Relaxed structures: PrN

In PrN, every Pr atom was replaced by Sc, Y or In. Each began in the structure of PrN, and the atoms and the lattice relaxed within its symmetry.

PrN (Fm-3m), spin-polarized, relaxed in PBE (VASP):
{"group": "Fm-3m", "cell": {"a": 5.07}, "sites": [["N", "4a", 0, 0, 0], ["Pr", "4b", 0, 0, 0.5]]}

InN (Fm-3m), held on the lattice of PrN, relaxed in PBE (VASP):
{"group": "Fm-3m", "cell": {"a": 5.07}, "sites": [["In", "4b", 0, 0, 0.5], ["N", "4a", 0, 0, 0]]}
